Relaxed structures: KAlSiO4

One point defect at a time was put into KAlSiO4: Al vacancy; Si-on-Al antisite; Si interstitial. The perfect cell has 28 atoms. Its lattice was held, and the atoms relaxed.

A neutral Al vacancy in KAlSiO4 (I-4), 28-atom cell, spin-polarized, relaxed in r2SCAN (VASP):
{"group": "I-4", "cell": {"a": 7.528, "c": 15.192}, "sites": [["Al", "2b", 0, 0, 0.5], ["Al", "2c", 0, 0.5, 0.25], ["Al", "2d", 0, 0.5, 0.75], ["K", "4e", 0, 0, 0.2289], ["K", "4f", 0, 0.5, 0.0105], ["O", "8g", 0.0646, 0.7921, 0.9146], ["O", "8g", 0.0688, 0.3152, 0.6895], ["O", "8g", 0.0965, 0.8329, 0.4379], ["O", "8g", 0.1049, 0.3386, 0.1861], ["Si", "8g", 0.2335, 0.2454, 0.6298]]}

A neutral Al vacancy in KAlSiO4 (I-4), 28-atom cell, spin-polarized, relaxed in PBEsol (VASP):
{"group": "I-4", "cell": {"a": 7.535, "c": 15.228}, "sites": [["Al", "2b", 0, 0, 0.5], ["Al", "2c", 0, 0.5, 0.25], ["Al", "2d", 0, 0.5, 0.75], ["K", "4e", 0, 0, 0.2241], ["K", "4f", 0, 0.5, 0.0113], ["O", "8g", 0.0644, 0.7854, 0.9137], ["O", "8g", 0.0645, 0.3114, 0.6901], ["O", "8g", 0.0918, 0.8306, 0.4373], ["O", "8g", 0.1041, 0.3367, 0.1866], ["Si", "8g", 0.2319, 0.2441, 0.6301]]}

A neutral Si-on-Al antisite in KAlSiO4 (I-4), 28-atom cell, relaxed in r2SCAN (VASP):
{"group": "I-4", "cell": {"a": 7.528, "c": 15.192}, "sites": [["Al", "2b", 0, 0, 0.5], ["Al", "2c", 0, 0.5, 0.25], ["Al", "2d", 0, 0.5, 0.75], ["K", "4e", 0, 0, 0.2586], ["K", "4f", 0, 0.5, 0.5034], ["O", "8g", 0.0833, 0.331, 0.1826], ["O", "8g", 0.095, 0.8486, 0.9403], ["O", "8g", 0.1017, 0.8346, 0.4362], ["O", "8g", 0.1121, 0.3495, 0.6832], ["Si", "2a", 0, 0, 0], ["Si", "8g", 0.241, 0.2484, 0.124]]}

A neutral Si-on-Al antisite in KAlSiO4 (I-4), 28-atom cell, relaxed in PBEsol (VASP):
{"group": "I-4", "cell": {"a": 7.535, "c": 15.228}, "sites": [["Al", "2b", 0, 0, 0.5], ["Al", "2c", 0, 0.5, 0.25], ["Al", "2d", 0, 0.5, 0.75], ["K", "4e", 0, 0, 0.2589], ["K", "4f", 0, 0.5, 0.5037], ["O", "8g", 0.0797, 0.3275, 0.1828], ["O", "8g", 0.0912, 0.8447, 0.9402], ["O", "8g", 0.0976, 0.8306, 0.4363], ["O", "8g", 0.1078, 0.3451, 0.6831], ["Si", "2a", 0, 0, 0], ["Si", "8g", 0.2409, 0.2489, 0.1241]]}

A neutral Si interstitial in KAlSiO4 (I-4), 28-atom cell, spin-polarized, relaxed in r2SCAN (VASP):
29
Lattice="-5.3229 5.3229 0 -5.3229 -5.3229 0 -5.3229 0 7.5961" pbc="T T T"
Al -7.923 -2.693 0.056
K -5.486 -0.133 0.101
Al -7.928 2.582 0.069
K -0.248 0.036 0.283
O -3.096 1.18 0.855
O -2.434 -1.355 1.118
O -8.321 1.25 1.101
O -7.768 -1.404 1.188
Si -2.872 -0.024 1.928
Si -8.17 -0.069 2.011
O -9.597 -0.343 2.719
O -4.269 -0.321 2.679
O -12.304 0.372 2.938
O -7.015 0.175 3.094
K -7.868 2.623 3.646
K -8.062 -2.565 3.838
Al -5.471 0.034 3.904
Al -10.831 0.094 3.864
O -5.248 1.635 4.547
O -10.382 1.557 4.716
O -5.872 -1.261 5.029
O -10.909 -1.176 5.031
Si -10.593 -2.594 5.728
Si -10.657 2.741 5.762
Si -13.817 -0.426 5.854
O -9.173 3.169 6.45
O -9.161 -2.456 6.474
O -11.746 -2.953 6.82
O -11.662 2.328 6.946

A neutral Si interstitial in KAlSiO4 (I-4), 28-atom cell, spin-polarized, relaxed in PBEsol (VASP):
29
Lattice="-5.3279 5.3279 0 -5.3279 -5.3279 0 -5.3279 0 7.6139" pbc="T T T"
Al -7.933 -2.697 0.053
K -5.489 -0.137 0.109
Al -7.942 2.577 0.067
K -5.563 -5.281 0.304
O -3.117 1.178 0.854
O -2.396 -1.362 1.12
O -8.371 1.252 1.11
O -7.743 -1.403 1.186
Si -2.866 -0.03 1.93
Si -8.171 -0.072 2.022
O -9.593 -0.385 2.745
O -4.266 -0.358 2.681
O -12.309 0.396 2.944
O -7.001 0.202 3.095
K -7.873 2.63 3.649
K -8.067 -2.569 3.854
Al -5.454 0.034 3.922
Al -10.837 0.095 3.877
O -5.221 1.662 4.528
O -10.359 1.57 4.707
O -5.908 -1.257 5.05
O -10.969 -1.16 5.068
Si -10.612 -2.593 5.739
Si -10.674 2.741 5.771
Si -13.86 -0.41 5.854
O -9.178 -2.426 6.493
O -9.199 3.189 6.482
O -11.767 -2.996 6.823
O -11.688 2.284 6.945
